Relaxed structures: Sn3SiGe4

One point defect at a time was put into Sn3SiGe4: Ge vacancy (next to 3 Ge and 1 Si); Sn vacancy (site 1 of 3); Sn interstitial. The perfect cell has 32 atoms. Its lattice was held, and the atoms relaxed.

A neutral Ge vacancy (next to 3 Ge and 1 Si) in Sn3SiGe4 (P3m1), 32-atom cell, relaxed in PBE (Quantum ESPRESSO):
{"group": "P3m1", "cell": {"a": 8.517, "c": 14.213}, "sites": [["Ge", "1b", "1/3", "2/3", 0.356], ["Ge", "1c", "2/3", "1/3", 0.61], ["Ge", "1c", "2/3", "1/3", 0.8848], ["Ge", "3d", 0.0041, 0.502, 0.8372], ["Ge", "3d", 0.151, 0.302, 0.872], ["Ge", "3d", 0.1654, 0.3309, 0.6164], ["Ge", "3d", 0.3316, 0.1658, 0.3527], ["Si", "1a", 0, 0, 0.6781], ["Si", "3d", 0.5009, 0.0017, 0.6632], ["Sn", "1b", "1/3", "2/3", 0.1645], ["Sn", "1c", "2/3", "1/3", 0.0751], ["Sn", "1c", "2/3", "1/3", 0.4199], ["Sn", "3d", 0.1654, 0.3308, 0.4247], ["Sn", "3d", 0.1677, 0.3355, 0.0627], ["Sn", "3d", 0.3238, 0.1619, 0.1642]]}

A neutral Sn vacancy (site 1 of 3) in Sn3SiGe4 (P3m1), 32-atom cell, relaxed in PBE (Quantum ESPRESSO):
{"group": "P3m1", "cell": {"a": 8.517, "c": 14.213}, "sites": [["Ge", "1a", 0, 0, 0.5889], ["Ge", "1a", 0, 0, 0.8834], ["Ge", "1b", "1/3", "2/3", 0.8303], ["Ge", "1c", "2/3", "1/3", 0.3607], ["Ge", "3d", 0.0001, 0.5001, 0.8852], ["Ge", "3d", 0.127, 0.254, 0.37], ["Ge", "3d", 0.3318, 0.1659, 0.828], ["Ge", "3d", 0.5007, 0.0014, 0.6042], ["Si", "1b", "1/3", "2/3", 0.6555], ["Si", "3d", 0.329, 0.1645, 0.6518], ["Sn", "1a", 0, 0, 0.0715], ["Sn", "1c", "2/3", "1/3", 0.1712], ["Sn", "3d", 0.0063, 0.5031, 0.0757], ["Sn", "3d", 0.018, 0.509, 0.4124], ["Sn", "3d", 0.1635, 0.327, 0.1786]]}

A neutral Sn interstitial in Sn3SiGe4 (P3m1), 32-atom cell, relaxed in PBE (Quantum ESPRESSO):
33
Lattice="0 7.3763 4.2587 0 -7.3763 4.2587 14.2133 0 0" pbc="T T T"
Ge 11.804 0.03 0.036
Si 9.35 0.063 0.041
Sn 3.104 0.278 0.518
Ge 11.925 -3.667 2.233
Si 9.465 -3.639 2.184
Sn 6.071 -1.262 2.186
Ge 8.746 -1.19 2.187
Ge 12.509 -1.175 2.186
Ge 5.148 1.245 2.242
Sn 3.104 3.222 2.218
Si 9.35 3.743 2.165
Ge 11.804 3.764 2.191
Sn 0.858 -0.44 2.278
Sn 0.858 2.057 3.72
Sn 1.14 -4.8 4.195
Sn 2.225 -2.104 4.187
Sn 5.98 -4.86 4.3
Ge 8.674 -4.845 4.274
Ge 4.936 -2.396 4.293
Si 9.349 0.029 4.349
Ge 8.746 2.511 4.324
Ge 12.509 2.504 4.311
Ge 12.643 -4.905 4.378
Ge 11.805 0.027 4.353
Sn 6.071 2.547 4.385
Ge 4.855 4.941 4.359
Sn 2.129 4.546 5.043
Sn 2.225 1.236 6.115
Ge 4.936 1.29 6.421
Sn 5.87 -1.192 6.463
Ge 8.589 -1.192 6.464
Ge 12.679 -1.195 6.469
Sn 1.162 -1.397 6.819
